Relaxed structures: Nb2WSi2

In Nb2WSi2, a fraction x of the Si atoms was replaced by Ge. Every composition used one cell of 10 atoms with 4 of these sites, and the atoms and the lattice relaxed.

Nb2WSi2 (P4/mbm), relaxed in PBEsol (our DFT code):
{"group": "P4/mbm", "cell": {"a": 6.564, "c": 3.496}, "sites": [["Nb", "4g", 0.1697, 0.6697, 0], ["Si", "4h", 0.1304, 0.3696, 0.5], ["W", "2b", 0, 0, 0.5]]}

Nb2WSi2 (P4/mbm), relaxed in vdW-DF3-opt1 (Quantum ESPRESSO):
{"group": "P4/mbm", "cell": {"a": 6.583, "c": 3.511}, "sites": [["Nb", "4g", 0.1697, 0.6697, 0], ["Si", "4h", 0.1305, 0.3695, 0.5], ["W", "2b", 0, 0, 0.5]]}

Nb2WSi2 (P4/mbm), relaxed in LDA (VASP):
{"group": "P4/mbm", "cell": {"a": 6.547, "c": 3.486}, "sites": [["Nb", "4g", 0.1699, 0.6699, 0], ["Si", "4h", 0.1304, 0.3696, 0.5], ["W", "2b", 0, 0, 0.5]]}

Nb2WSi2 (P4/mbm), relaxed in HSE06 (our DFT code):
{"group": "P4/mbm", "cell": {"a": 6.56, "c": 3.516}, "sites": [["Nb", "4g", 0.1693, 0.6693, 0], ["Si", "4h", 0.1306, 0.3694, 0.5], ["W", "2b", 0, 0, 0.5]]}

Nb2WSi2 (P4/mbm), relaxed in HISS+SOC (our DFT code):
{"group": "P4/mbm", "cell": {"a": 6.537, "c": 3.508}, "sites": [["Nb", "4g", 0.1696, 0.6696, 0], ["Si", "4h", 0.1301, 0.3699, 0.5], ["W", "2b", 0, 0, 0.5]]}

Nb4W2Si3Ge (Amm2), relaxed in PBEsol (our DFT code):
{"group": "Amm2", "cell": {"a": 3.51, "b": 9.331, "c": 9.325}, "sites": [["Ge", "2b", 0.5, 0, 0.8681], ["Nb", "2a", 0, 0, 0.3307], ["Nb", "2a", 0, 0, 0.6636], ["Nb", "4d", 0, 0.1718, 0.0042], ["Si", "2b", 0.5, 0, 0.133], ["Si", "4e", 0.5, 0.1305, 0.4992], ["W", "4e", 0.5, 0.2478, 0.2489]]}

Nb4W2Si3Ge (Amm2), relaxed in vdW-DF3-opt1 (Quantum ESPRESSO):
{"group": "Amm2", "cell": {"a": 3.522, "b": 9.355, "c": 9.349}, "sites": [["Ge", "2b", 0.5, 0, 0.8678], ["Nb", "2a", 0, 0, 0.3308], ["Nb", "2a", 0, 0, 0.6636], ["Nb", "4d", 0, 0.1716, 0.0041], ["Si", "2b", 0.5, 0, 0.1331], ["Si", "4e", 0.5, 0.1306, 0.4993], ["W", "4e", 0.5, 0.2478, 0.249]]}

Nb4W2Si3Ge (Amm2), relaxed in LDA (VASP):
{"group": "Amm2", "cell": {"a": 3.5, "b": 9.307, "c": 9.305}, "sites": [["Ge", "2b", 0.5, 0, 0.8677], ["Nb", "2a", 0, 0, 0.3306], ["Nb", "2a", 0, 0, 0.6635], ["Nb", "4d", 0, 0.1719, 0.0044], ["Si", "2b", 0.5, 0, 0.1333], ["Si", "4e", 0.5, 0.1306, 0.4991], ["W", "4e", 0.5, 0.2477, 0.2489]]}

Nb4W2Si3Ge (Amm2), relaxed in HSE06 (our DFT code):
{"group": "Amm2", "cell": {"a": 3.529, "b": 9.33, "c": 9.32}, "sites": [["Ge", "2b", 0.5, 0, 0.868], ["Nb", "2a", 0, 0, 0.3308], ["Nb", "2a", 0, 0, 0.6626], ["Nb", "4d", 0, 0.1715, 0.0047], ["Si", "2b", 0.5, 0, 0.1332], ["Si", "4e", 0.5, 0.1306, 0.4991], ["W", "4e", 0.5, 0.2477, 0.2488]]}

Nb2WSiGe (Pmc21), relaxed in PBEsol (our DFT code):
{"group": "Pmc2_1", "cell": {"a": 3.524, "b": 6.634, "c": 6.623}, "sites": [["Ge", "2b", 0.5, 0.1183, 0.1335], ["Nb", "2a", 0, 0.0899, 0.8302], ["Nb", "2a", 0, 0.4255, 0.1664], ["Si", "2b", 0.5, 0.3844, 0.8676], ["W", "2b", 0.5, 0.2549, 0.5024]]}

Nb2WSiGe (Pmc21), relaxed in vdW-DF3-opt1 (Quantum ESPRESSO):
{"group": "Pmc2_1", "cell": {"a": 3.535, "b": 6.648, "c": 6.638}, "sites": [["Ge", "2b", 0.5, 0.1178, 0.1338], ["Nb", "2a", 0, 0.09, 0.8303], ["Nb", "2a", 0, 0.4248, 0.1663], ["Si", "2b", 0.5, 0.3845, 0.8673], ["W", "2b", 0.5, 0.2549, 0.5023]]}

Nb2WSiGe (Pmc21), relaxed in LDA (VASP):
{"group": "Pmc2_1", "cell": {"a": 3.514, "b": 6.621, "c": 6.609}, "sites": [["Ge", "2b", 0.5, 0.1178, 0.1341], ["Nb", "2a", 0, 0.0905, 0.8301], ["Nb", "2a", 0, 0.4255, 0.1662], ["Si", "2b", 0.5, 0.385, 0.8672], ["W", "2b", 0.5, 0.2549, 0.5025]]}

Nb2WSiGe (Pmc21), relaxed in HSE06 (our DFT code):
{"group": "Pmc2_1", "cell": {"a": 3.545, "b": 6.631, "c": 6.622}, "sites": [["Ge", "2b", 0.5, 0.1183, 0.1335], ["Nb", "2a", 0, 0.0909, 0.8305], ["Nb", "2a", 0, 0.4254, 0.1659], ["Si", "2b", 0.5, 0.3847, 0.8674], ["W", "2b", 0.5, 0.255, 0.5026]]}

Nb2WSiGe (Pmc21), relaxed in HISS+SOC (our DFT code):
{"group": "Pmc2_1", "cell": {"a": 3.539, "b": 6.605, "c": 6.595}, "sites": [["Ge", "2b", 0.5, 0.1188, 0.1328], ["Nb", "2a", 0, 0.0901, 0.8301], ["Nb", "2a", 0, 0.4256, 0.1668], ["Si", "2b", 0.5, 0.3841, 0.8679], ["W", "2b", 0.5, 0.2548, 0.5025]]}

Nb4W2SiGe3 (Amm2), relaxed in PBEsol (our DFT code):
{"group": "Amm2", "cell": {"a": 3.536, "b": 9.409, "c": 9.429}, "sites": [["Ge", "2b", 0.5, 0, 0.3671], ["Ge", "4e", 0.5, 0.135, 0.9988], ["Nb", "2a", 0, 0, 0.1666], ["Nb", "2a", 0, 0, 0.8272], ["Nb", "4d", 0, 0.1646, 0.5054], ["Si", "2b", 0.5, 0, 0.6336], ["W", "4e", 0.5, 0.2474, 0.7486]]}

Nb4W2SiGe3 (Amm2), relaxed in vdW-DF3-opt1 (Quantum ESPRESSO):
{"group": "Amm2", "cell": {"a": 3.546, "b": 9.429, "c": 9.447}, "sites": [["Ge", "2b", 0.5, 0, 0.3666], ["Ge", "4e", 0.5, 0.1355, 0.9989], ["Nb", "2a", 0, 0, 0.1661], ["Nb", "2a", 0, 0, 0.8278], ["Nb", "4d", 0, 0.1644, 0.5052], ["Si", "2b", 0.5, 0, 0.634], ["W", "4e", 0.5, 0.2474, 0.7486]]}

Nb4W2SiGe3 (Amm2), relaxed in LDA (VASP):
{"group": "Amm2", "cell": {"a": 3.526, "b": 9.392, "c": 9.411}, "sites": [["Ge", "2b", 0.5, 0, 0.3665], ["Ge", "4e", 0.5, 0.1357, 0.9987], ["Nb", "2a", 0, 0, 0.1663], ["Nb", "2a", 0, 0, 0.8272], ["Nb", "4d", 0, 0.1644, 0.5058], ["Si", "2b", 0.5, 0, 0.6342], ["W", "4e", 0.5, 0.2474, 0.7485]]}

Nb4W2SiGe3 (Amm2), relaxed in HSE06 (our DFT code):
{"group": "Amm2", "cell": {"a": 3.558, "b": 9.405, "c": 9.433}, "sites": [["Ge", "2b", 0.5, 0, 0.367], ["Ge", "4e", 0.5, 0.1351, 0.9987], ["Nb", "2a", 0, 0, 0.1658], ["Nb", "2a", 0, 0, 0.8274], ["Nb", "4d", 0, 0.1642, 0.5059], ["Si", "2b", 0.5, 0, 0.6339], ["W", "4e", 0.5, 0.2473, 0.7483]]}

Nb2WGe2 (P4/mbm), relaxed in PBEsol (our DFT code):
{"group": "P4/mbm", "cell": {"a": 6.692, "c": 3.549}, "sites": [["Ge", "4h", 0.1357, 0.3643, 0.5], ["Nb", "4g", 0.1659, 0.6659, 0], ["W", "2b", 0, 0, 0.5]]}

Nb2WGe2 (P4/mbm), relaxed in vdW-DF3-opt1 (Quantum ESPRESSO):
{"group": "P4/mbm", "cell": {"a": 6.704, "c": 3.556}, "sites": [["Ge", "4h", 0.1364, 0.3636, 0.5], ["Nb", "4g", 0.1652, 0.6652, 0], ["W", "2b", 0, 0, 0.5]]}

Nb2WGe2 (P4/mbm), relaxed in LDA (VASP):
{"group": "P4/mbm", "cell": {"a": 6.679, "c": 3.541}, "sites": [["Ge", "4h", 0.1363, 0.3637, 0.5], ["Nb", "4g", 0.1657, 0.6657, 0], ["W", "2b", 0, 0, 0.5]]}

Nb2WGe2 (P4/mbm), relaxed in HSE06 (our DFT code):
{"group": "P4/mbm", "cell": {"a": 6.689, "c": 3.576}, "sites": [["Ge", "4h", 0.1357, 0.3643, 0.5], ["Nb", "4g", 0.1657, 0.6657, 0], ["W", "2b", 0, 0, 0.5]]}

Nb2WGe2 (P4/mbm), relaxed in HISS+SOC (our DFT code):
{"group": "P4/mbm", "cell": {"a": 6.661, "c": 3.568}, "sites": [["Ge", "4h", 0.1351, 0.3649, 0.5], ["Nb", "4g", 0.1661, 0.6662, 0], ["W", "2b", 0, 0, 0.5]]}
